Relaxed structures: SnPb2SiGe4

One point defect at a time was put into SnPb2SiGe4: Sn-on-Pb antisite; Si vacancy; Pb-on-Si antisite. The perfect cell has 32 atoms. Its lattice was held, and the atoms relaxed.

A neutral Sn-on-Pb antisite in SnPb2SiGe4 (Amm2), 32-atom cell, relaxed in PBE:
32
Lattice="0 -8.6916 0 8.6851 -4.3458 6.2339 -8.6851 4.3458 6.2339" pbc="T T T"
Ge 0 -4.395 1.39
Ge 0 -8.657 1.558
Sn 0 -6.521 3.117
Pb -4.343 -2.186 3.119
Pb 0 -2.19 3.114
Pb 4.343 -2.186 3.119
Ge 6.513 -10.738 4.813
Ge -2.132 -6.639 4.756
Ge 2.132 -6.639 4.756
Ge 6.524 -6.646 4.832
Ge -6.513 -2.046 4.813
Ge -2.167 -2.042 4.806
Ge 2.167 -2.042 4.806
Ge -6.524 2.045 4.832
Si 2.161 -8.677 6.201
Si 6.518 -8.703 6.241
Sn -2.162 -4.352 6.212
Sn 2.162 -4.352 6.212
Si -6.518 -0.012 6.241
Si -2.161 0.014 6.201
Sn -6.518 -4.337 6.25
Sn 6.518 -4.337 6.25
Ge 0 -8.687 7.569
Ge 4.329 -8.69 7.571
Ge -4.329 0.002 7.571
Ge -4.327 -4.347 7.748
Ge 4.327 -4.347 7.748
Ge 0 -4.346 7.751
Pb 4.328 -10.853 9.355
Pb 0 -6.531 9.354
Pb -4.328 -2.161 9.355
Pb 0 -2.158 9.352

A neutral Si vacancy in SnPb2SiGe4 (Amm2), 32-atom cell, relaxed in PBE:
{"group": "Imm2", "cell": {"a": 8.692, "b": 17.37, "c": 12.468}, "sites": [["Ge", "4c", 0.1524, 0.5, 0.5528], ["Ge", "4c", 0.2367, 0, 0.6205], ["Ge", "4d", 0, 0.1198, 0.8882], ["Ge", "4d", 0, 0.1212, 0.3915], ["Ge", "4d", 0, 0.3762, 0.873], ["Ge", "4d", 0, 0.378, 0.4155], ["Ge", "8e", 0.2345, 0.2525, 0.6198], ["Pb", "8e", 0.2421, 0.3738, 0.2605], ["Pb", "8e", 0.2472, 0.107, 0.2375], ["Si", "2a", 0, 0, 0.506], ["Si", "4d", 0, 0.2463, 0.5039], ["Sn", "2a", 0, 0, 0.0281], ["Sn", "2b", 0, 0.5, 0.0012], ["Sn", "4d", 0, 0.2515, 0.0007]]}

A neutral Pb-on-Si antisite in SnPb2SiGe4 (Amm2), 32-atom cell, relaxed in PBE:
{"group": "Imm2", "cell": {"a": 8.692, "b": 17.37, "c": 12.468}, "sites": [["Ge", "4c", 0.2361, 0, 0.6149], ["Ge", "4c", 0.2446, 0, 0.1276], ["Ge", "4d", 0, 0.1247, 0.3979], ["Ge", "4d", 0, 0.125, 0.879], ["Ge", "4d", 0, 0.3623, 0.3782], ["Ge", "4d", 0, 0.3752, 0.8781], ["Ge", "8e", 0.2339, 0.2519, 0.612], ["Pb", "2b", 0, 0.5, 0.4977], ["Pb", "8e", 0.244, 0.1274, 0.2543], ["Pb", "8e", 0.2463, 0.1273, 0.7456], ["Si", "2a", 0, 0, 0.5031], ["Si", "4d", 0, 0.2487, 0.4994], ["Sn", "2a", 0, 0, 0.0011], ["Sn", "2b", 0, 0.5, 0.0003], ["Sn", "4d", 0, 0.2503, 0.0001]]}
